Sc6RuTeSe (P-6)

Sc6RuTeSe was built from Sc6FeSe2 (P-62m) by replacing Fe by Ru, then replacing 50% of the Se by Te in an ordered pattern.

How was it computed?
VASP relaxed the cell in r2SCAN, with PBE PAW potentials (Sc_sv, Se, Ru_pv, Te), a 450 eV cutoff, Gaussian smearing of 0.1 eV. That geometry also served for the hybrid HSE06 (VASP). A copy was also relaxed with PBEsol (VASP).

Computing times, on virtual CPUs of a shared Intel Xeon server
Method | k-points | One run
r2SCAN (VASP) | 5×5×9 | not given
r2SCAN (GPAW) | 5×5×9 | 45 min on 8 CPUs
PBEsol (VASP) | 5×5×9 | not given
r2SCAN+rVV10 (VASP) | 5×5×9 | not given
MS-B86bl (VASP) | 5×5×9 | not given
HSE06 (VASP) | 6×6×8 | not given
One run is the wall time to compute the 9-atom cell from scratch, at fixed geometry with those k-points, plus any analysis of its bands, orbitals and charges, which differs between methods. HSE06 (VASP) takes its exact exchange from every second k-point along each axis.

HSE06 tends to make a metal's bands too wide and its moments too large, so a GGA is often nearer to measurement. The density of states is a broadened average over interpolated bands, and can be 20% or more from the value at the Fermi level itself.

What does the calculation predict?
Property | r2SCAN | HSE06 | PBEsol
Formation energy (eV/atom) | −0.867 | n/a | −0.814
Volume per atom (Å³) | 21.14 | n/a | 20.34
Density of states within 0.4 eV of E_F (states/eV per atom) | 0.90 | 0.66 | 0.97

It has no band gap in r2SCAN, and the states at the Fermi level are mainly Sc d. It has none in HSE06 either. LDA in the program GPAW has no result, as it didn't converge within the allowed steps.

What is known of its stability?
At 0 K, the machine-learned potential PET-OMAD-S finds no imaginary vibration in a supercell of 18 atoms. Its r2SCAN energy of mixing from Sc6RuSe2 and Sc6RuTe2 in the P-62m structure is +6 meV/atom.

Where are the atoms?
The crystal is hexagonal (P-6). Its primitive cell in JSON:
{"lattice_angstrom": [[7.6069, 0.0, 0.0], [-3.8034, 6.5877, 0.0], [0.0, 0.0, 3.7964]], "species": ["Sc", "Sc", "Sc", "Sc", "Sc", "Sc", "Ru", "Te", "Se"], "fractional": [[0.0133, 0.6125, 0.0], [0.5992, 0.9867, 0.0], [0.3875, 0.4008, 0.0], [0.0035, 0.244, 0.5], [0.2405, 0.9965, 0.5], [0.756, 0.7595, 0.5], [0.0, 0.0, 0.0], [0.6667, 0.3333, 0.5], [0.3333, 0.6667, 0.5]]}